Computed properties of In3Au2SbP4 (Cm)

In3Au2SbP4 was modelled from In3Ga2Sb5 (C2/m; itself made from InSb by substitution) by replacing Ga by Au, then replacing 80% of the Sb by P in an ordered pattern.

Method
Structure relaxed by r2SCAN in the program VASP. Relaxed separately: PBEsol (VASP) and the machine-learned potential MACE-MPA-0.

Computing times, on virtual CPUs of a shared Intel Xeon server
Method | k-points | One run
r2SCAN (VASP) | 7×7×7 | 3.3 min on 6 CPUs
PBEsol (VASP) | 7×7×7 | 2.2 min on 4 CPUs
TM (VASP) | 7×7×7 | 3.3 min on 6 CPUs
MACE-MPA-0 | n/a | under 1 s on 1 CPU
One run is the wall time to compute the 10-atom cell from scratch, at fixed geometry with those k-points, plus any analysis of its bands, orbitals and charges, which differs between methods.

A machine-learned potential finds that this structure, once disturbed, distorts and gains at least 39 meV per atom. The formation energy's elemental references include orthorhombic P. The density of states is a broadened average over interpolated bands, and can be 20% or more from the value at the Fermi level itself.

Properties
Method | Formation energy (eV/atom) | Volume per atom (Å³) | Bulk modulus (GPa) | Density of states within 0.4 eV of E_F (states/eV per atom)
r2SCAN | 0.049 | 20.87 | n/a | 0.43
PBEsol | 0.046 | 20.16 | n/a | 0.46
MACE-MPA-0 | 0.087 | 21.10 | 63 | n/a

It has no band gap in r2SCAN.

Stability
At 0 K, MACE-MPA-0 finds a vibration that is very soft or unstable. In r2SCAN it is unstable against its elements.

Structure
The crystal is monoclinic (Cm). Its primitive cell in extended XYZ format, in Å:
10
Lattice="0 -3.8386 0 -6.4362 1.9193 -0.0132 -1.7745 1.9193 -8.4523" pbc="T T T"
Au -1.348 0 -2.392
Au -7.033 0 -6.044
In -3.833 -1.919 -4.307
In -3.519 0 -7.661
In -4.674 0 -0.727
P -2.213 0 -5.347
P -5.445 1.919 -6.674
P -8.129 0 -8.326
P -2.822 -1.919 -1.676
Sb -6.141 0 -3.406